Tl3InSc4O8 (Pm)

Tl3InSc4O8 was modelled from TlGaO2 (Ima2) by replacing Ga by Sc, then replacing 25% of the Tl by In in an ordered pattern.

HSE06: hybrid DFT (VASP), gave the structure
r2SCAN: meta-GGA DFT (VASP), relaxed for itself
SevenNet-l3i5+D3(BJ): machine-learned potential, relaxed for itself

Computing times, on virtual CPUs of a shared AMD EPYC server
Method | k-points | One run
HSE06 (VASP) | 3×3×2 | 18 min on 16 CPUs
r2SCAN (VASP) | 5×5×3 | 2.8 min on 8 CPUs
SevenNet-l3i5+D3(BJ) | n/a | under 1 s on 1 CPU
One run is the wall time to compute the 16-atom cell from scratch, at fixed geometry with those k-points, plus any analysis of its bands, orbitals and charges, which differs between methods. Semilocal runs correct the energies, forces and stresses of HSE06 (VASP) for a coarse k-mesh, and a single run's time leaves them out.

Spin-orbit coupling is left out of the properties listed below, though the crystal holds Tl. The HSE06 k-mesh is coarse, which can put its gap about 0.1 eV off.

The crystal is monoclinic (Pm). Its primitive cell in extended XYZ format, in Å:
16
Lattice="0 -0.0328 5.5753 -6.1275 0 0 0 -8.4419 0.0494" pbc="T T T"
O -0.048 -8.446 1.947
O -3.085 -4.18 4.797
O -3.016 -8.446 1.947
O -6.106 -4.18 4.797
O -1.532 -2.862 1.879
O -4.596 -7.121 4.55
O -4.596 -5.575 1.81
O -1.532 -1.291 4.703
Sc -4.596 -7.377 2.607
Sc -1.532 -3.153 5.496
Sc -4.596 -5.33 5.42
Sc -1.532 -1.088 2.707
In -1.532 -7.577 0.256
Tl -4.596 -3.261 2.813
Tl -1.532 -5.36 3.036
Tl -4.596 -1.049 5.529

At 0 K, SevenNet-l3i5+D3(BJ) finds no imaginary vibration in a supercell of 64 atoms.

Property | HSE06 | r2SCAN | SevenNet-l3i5+D3(BJ)
Band gap (eV) | 2.53 | 2.04 | n/a
Formation energy (eV/atom) | −2.421 | −2.534 | −2.351
Volume per atom (Å³) | 18.02 | 17.78 | 17.92
Bulk modulus (GPa) | n/a | n/a | 47
Harmonic-mean electron mass (m_e) | n/a | 0.548 | n/a
Harmonic-mean hole mass (m_e) | n/a | 2.34 | n/a

In HSE06 the gap is indirect.